Relaxed structures: BaSr2Ag3O6

In BaSr2Ag3O6, every Sr atom was replaced by Ca or Pb. Each began in the structure of BaSr2Ag3O6, and the atoms and the lattice relaxed within its symmetry.

BaSr2Ag3O6 (C2/m), relaxed in PBEsol (our DFT code):
{"group": "C2/m", "cell": {"a": 9.114, "b": 5.927, "c": 6.834, "beta": 100.66}, "sites": [["Ag", "2a", 0, 0, 0], ["Ag", "4i", 0.1692, 0.5, 0.6701], ["Ba", "2c", 0, 0, 0.5], ["O", "4f", 0.25, 0.25, 0.5], ["O", "8j", 0.0884, 0.2561, 0.8447], ["Sr", "4i", 0.1658, 0.5, 0.1629]]}

BaSr2Ag3O6 (C2/m), relaxed in SOGGA (VASP):
{"group": "C2/m", "cell": {"a": 9.086, "b": 5.913, "c": 6.818, "beta": 100.68}, "sites": [["Ag", "2a", 0, 0, 0], ["Ag", "4i", 0.1691, 0.5, 0.6699], ["Ba", "2c", 0, 0, 0.5], ["O", "4f", 0.25, 0.25, 0.5], ["O", "8j", 0.088, 0.2558, 0.8441], ["Sr", "4i", 0.1659, 0.5, 0.1637]]}

BaSr2Ag3O6 (C2/m), relaxed in LDA (SIESTA):
{"group": "C2/m", "cell": {"a": 8.991, "b": 5.895, "c": 6.77, "beta": 101.45}, "sites": [["Ag", "2a", 0, 0, 0], ["Ag", "4i", 0.1696, 0.5, 0.6707], ["Ba", "2c", 0, 0, 0.5], ["O", "4f", 0.25, 0.25, 0.5], ["O", "8j", 0.088, 0.2568, 0.8453], ["Sr", "4i", 0.1654, 0.5, 0.1644]]}

BaCa2Ag3O6 (C2/m), unstable to distortion according to a learned potential, relaxed in PBEsol (our DFT code):
{"group": "C2/m", "cell": {"a": 9.098, "b": 5.882, "c": 6.589, "beta": 103.56}, "sites": [["Ag", "2a", 0, 0, 0], ["Ag", "4i", 0.1733, 0.5, 0.6765], ["Ba", "2c", 0, 0, 0.5], ["Ca", "4i", 0.1528, 0.5, 0.1646], ["O", "4f", 0.25, 0.25, 0.5], ["O", "8j", 0.0843, 0.268, 0.8534]]}

BaCa2Ag3O6 (C2/m), unstable to distortion according to a learned potential, relaxed in SOGGA (VASP):
{"group": "C2/m", "cell": {"a": 9.004, "b": 5.865, "c": 6.603, "beta": 103.26}, "sites": [["Ag", "2a", 0, 0, 0], ["Ag", "4i", 0.1721, 0.5, 0.6745], ["Ba", "2c", 0, 0, 0.5], ["Ca", "4i", 0.1577, 0.5, 0.1611], ["O", "4f", 0.25, 0.25, 0.5], ["O", "8j", 0.087, 0.2655, 0.8535]]}

BaCa2Ag3O6 (C2/m), unstable to distortion according to a learned potential, relaxed in LDA (SIESTA):
{"group": "C2/m", "cell": {"a": 8.994, "b": 5.848, "c": 6.523, "beta": 104.55}, "sites": [["Ag", "2a", 0, 0, 0], ["Ag", "4i", 0.1761, 0.5, 0.6801], ["Ba", "2c", 0, 0, 0.5], ["Ca", "4i", 0.1524, 0.5, 0.1687], ["O", "4f", 0.25, 0.25, 0.5], ["O", "8j", 0.0836, 0.2695, 0.8545]]}

BaPb2Ag3O6 (C2/m), unstable to distortion according to a learned potential, relaxed in PBEsol (our DFT code):
{"group": "C2/m", "cell": {"a": 9.391, "b": 5.944, "c": 6.862, "beta": 99.35}, "sites": [["Ag", "2a", 0, 0, 0], ["Ag", "4i", 0.1651, 0.5, 0.6669], ["Ba", "2c", 0, 0, 0.5], ["O", "4f", 0.25, 0.25, 0.5], ["O", "8j", 0.0546, 0.2698, 0.8245], ["Pb", "4i", 0.1508, 0.5, 0.1681]]}

BaPb2Ag3O6 (C2/m), unstable to distortion according to a learned potential, relaxed in SOGGA (VASP):
{"group": "C2/m", "cell": {"a": 9.304, "b": 5.935, "c": 6.827, "beta": 99.93}, "sites": [["Ag", "2a", 0, 0, 0], ["Ag", "4i", 0.1657, 0.5, 0.667], ["Ba", "2c", 0, 0, 0.5], ["O", "4f", 0.25, 0.25, 0.5], ["O", "8j", 0.058, 0.27, 0.8272], ["Pb", "4i", 0.1522, 0.5, 0.167]]}

BaPb2Ag3O6 (C2/m), unstable to distortion according to a learned potential, relaxed in LDA (SIESTA):
{"group": "C2/m", "cell": {"a": 9.161, "b": 5.932, "c": 6.774, "beta": 101.58}, "sites": [["Ag", "2a", 0, 0, 0], ["Ag", "4i", 0.1695, 0.5, 0.6706], ["Ba", "2c", 0, 0, 0.5], ["O", "4f", 0.25, 0.25, 0.5], ["O", "8j", 0.0675, 0.2687, 0.835], ["Pb", "4i", 0.155, 0.5, 0.1678]]}

BaCa2Ag3O6 (C2/m), held on the lattice of BaSr2Ag3O6, relaxed in r2SCAN (our DFT code):
{"group": "C2/m", "cell": {"a": 9.187, "b": 5.976, "c": 6.887, "beta": 100.72}, "sites": [["Ag", "2a", 0, 0, 0], ["Ag", "4i", 0.1715, 0.5, 0.6709], ["Ba", "2c", 0, 0, 0.5], ["Ca", "4i", 0.1773, 0.5, 0.138], ["O", "4f", 0.25, 0.25, 0.5], ["O", "8j", 0.102, 0.2544, 0.8573]]}

BaCa2Ag3O6 (C2/m), held on the lattice of BaSr2Ag3O6, relaxed in PBEsol (our DFT code):
{"group": "C2/m", "cell": {"a": 9.114, "b": 5.927, "c": 6.834, "beta": 100.66}, "sites": [["Ag", "2a", 0, 0, 0], ["Ag", "4i", 0.1707, 0.5, 0.6701], ["Ba", "2c", 0, 0, 0.5], ["Ca", "4i", 0.1776, 0.5, 0.1383], ["O", "4f", 0.25, 0.25, 0.5], ["O", "8j", 0.1022, 0.2542, 0.8572]]}

BaCa2Ag3O6 (C2/m), held on the lattice of BaSr2Ag3O6, relaxed in SOGGA (VASP):
{"group": "C2/m", "cell": {"a": 9.085, "b": 5.913, "c": 6.817, "beta": 100.68}, "sites": [["Ag", "2a", 0, 0, 0], ["Ag", "4i", 0.1709, 0.5, 0.6706], ["Ba", "2c", 0, 0, 0.5], ["Ca", "4i", 0.1749, 0.5, 0.1415], ["O", "4f", 0.25, 0.25, 0.5], ["O", "8j", 0.1001, 0.2555, 0.8563]]}

BaCa2Ag3O6 (C2/m), held on the lattice of BaSr2Ag3O6, relaxed in LDA (SIESTA):
{"group": "C2/m", "cell": {"a": 8.992, "b": 5.895, "c": 6.77, "beta": 101.44}, "sites": [["Ag", "2a", 0, 0, 0], ["Ag", "4i", 0.1703, 0.5, 0.6709], ["Ba", "2c", 0, 0, 0.5], ["Ca", "4i", 0.1697, 0.5, 0.146], ["O", "4f", 0.25, 0.25, 0.5], ["O", "8j", 0.0972, 0.259, 0.8571]]}
